Computed properties of BaGeF6 (Fm-3m)

This crystal was built from BaSnF6 (Fm-3m) by replacing Sn by Ge.

Method
Structure relaxed by r2SCAN in our DFT code. Also run on that structure: the hybrid HSE06 (VASP). Relaxed separately: PBEsol (our DFT code) and the machine-learned potential PET-MAD-S 1.6.

Computing times, on virtual CPUs of a shared AMD EPYC server
Method | k-points | One run
r2SCAN (our DFT code) | 5×5×5 | 15 s on 1 CPU
PBEsol (our DFT code) | 5×5×5 | 14 s on 1 CPU
SCAN+rVV10 (VASP) | 5×5×5 | not given
revTPSS (VASP) | 5×5×5 | not given
HSE06 (VASP) | 3×3×3 | not given
HSE06+BSE (VASP) | 4×4×4 | not given
PET-MAD-S 1.6 | n/a | under 1 s on 1 CPU
One run is the wall time to compute the 8-atom cell from scratch, at fixed geometry with those k-points, plus any analysis of its bands, orbitals and charges, which differs between methods. The time of a method with +BSE in its name includes its semilocal bands and screening, but not the run whose gap it borrows.

Structure
data_BaGeF6
_symmetry_space_group_name_H-M 'Fm-3m'
_symmetry_Int_Tables_number 225
_cell_length_a 8.776
_cell_length_b 8.776
_cell_length_c 8.776
_cell_angle_alpha 90
_cell_angle_beta 90
_cell_angle_gamma 90
loop_
_atom_site_label
_atom_site_fract_x
_atom_site_fract_y
_atom_site_fract_z
F1 0 0 0.2948
Ge1 0 0 0.5
Ba1 0 0 0

Ba has 6 F at 2.59 Å; Ge has 6 F at 1.80 Å.

Properties
Property | r2SCAN | HSE06 | PBEsol | PET-MAD-S 1.6
Band gap (eV) | 7.33 | 8.67 | 6.40 | n/a
Formation energy (eV/atom) | −3.290 | n/a | −3.078 | −3.307
Volume per atom (Å³) | 21.12 | n/a | 20.88 | 21.29
Mean static permittivity | 4.6 | n/a | 5.0 | n/a
Bulk modulus (GPa) | n/a | n/a | 46 | 49
Harmonic-mean electron mass (m_e) | 0.633 | n/a | 0.666 | n/a
Long-wavelength refractive index | 1.34 | n/a | 1.37 | n/a
Shear modulus (GPa) | n/a | n/a | 16 | 12
Highest TO phonon at Γ (cm⁻¹) | 647 | n/a | 621 | 648

In r2SCAN the gap is direct; the valence edge is mainly F p. The hybrid MN12-SX in the program VASP has no result, as it failed a test of convergence. Excitons were added by the Bethe-Salpeter equation (HSE06+BSE, in VASP), on PBEsol bands moved rigidly to the gap of HSE06. In tests, such excitons' binding energies lay up to 35% above those of published calculations. The ions are held still. In a polar crystal their screening weakens the real binding, at times severalfold if it is well under 1 eV. The equation's k-mesh and limited bands can put its refractive index 5% off, or 10% near the absorption edge. HSE06's gap is often 1 to 3 eV too narrow in a wide-gap crystal, and about 1 eV in a thin film, which puts the excitons too low by as much, and an index up to 15% too high. In HSE06+BSE, the lowest direct exciton's binding energy is 3.12 eV, the lowest bright exciton's energy is 6.49 eV and the mean refractive index at 589 nm is 1.42. The binding energy counts from the smallest direct gap, and that exciton is dark or weak.

Stability
At 0 K, r2SCAN finds it unstable, with imaginary vibration at the zone centre (down to 28i cm⁻¹).